Orthorhombic Pd5Sn2 from first principles

The starting structure is a calculated one from the Alexandria database (agm005531281).

r2SCAN: meta-GGA DFT (our DFT code), gave the structure
HSE06: hybrid DFT (our DFT code), at the r2SCAN geometry
PBEsol: plane-wave DFT (our DFT code), relaxed for itself
PET-OMAD-S: machine-learned potential, relaxed for itself

Computing times, on virtual CPUs of a shared AMD EPYC server
Method | k-points | One run
r2SCAN (our DFT code) | 7×7×7 | 1.9 min on 2 CPUs
r2SCAN (VASP) | 7×7×7 | not given
PBEsol (our DFT code) | 7×7×7 | 2.4 min on 1 CPU
r2SCAN+D3(BJ)-ATM (our DFT code) | 7×7×7 | 63 s on 2 CPUs
HSE06 (our DFT code) | 7×7×7 | 56 s on 16 CPUs
HISS (our DFT code) | 7×7×7 | 76 s on 16 CPUs
PET-OMAD-S | n/a | under 1 s on 1 CPU
One run is the wall time to compute the 14-atom cell from scratch, at fixed geometry with those k-points, plus any analysis of its bands, orbitals and charges, which differs between methods.

HSE06 tends to make a metal's bands too wide and its moments too large, so a GGA is often nearer to measurement. The density of states is a broadened average over interpolated bands, and can be 20% or more from the value at the Fermi level itself.

The crystal is orthorhombic, Ibam (No. 72), with a = 6.539 Å, b = 12.595 Å, c = 5.702 Å. Its sites are Pd 4a (0, 0, 1/4), 8g (0, 0.2304, 1/4), 8j (0.313, 0.0998, 0); Sn 8j (0.221, 0.3810, 0).

Property | Method and value
Formation energy (eV/atom) | r2SCAN gives −0.503, PBEsol gives −0.527, PET-OMAD-S gives −0.524
Volume per atom (Å³) | r2SCAN gives 16.77, PBEsol gives 16.41, PET-OMAD-S gives 16.39
Density of states within 0.4 eV of E_F (states/eV per atom) | r2SCAN gives 0.36, HSE06 gives 0.30, PBEsol gives 0.39
Highest phonon at Γ (cm⁻¹) | PBEsol gives 229, PET-OMAD-S gives 227

It has no band gap in r2SCAN. It has none in HSE06 or HISS either.

At 0 K, PBEsol finds a vibration that is very soft or unstable.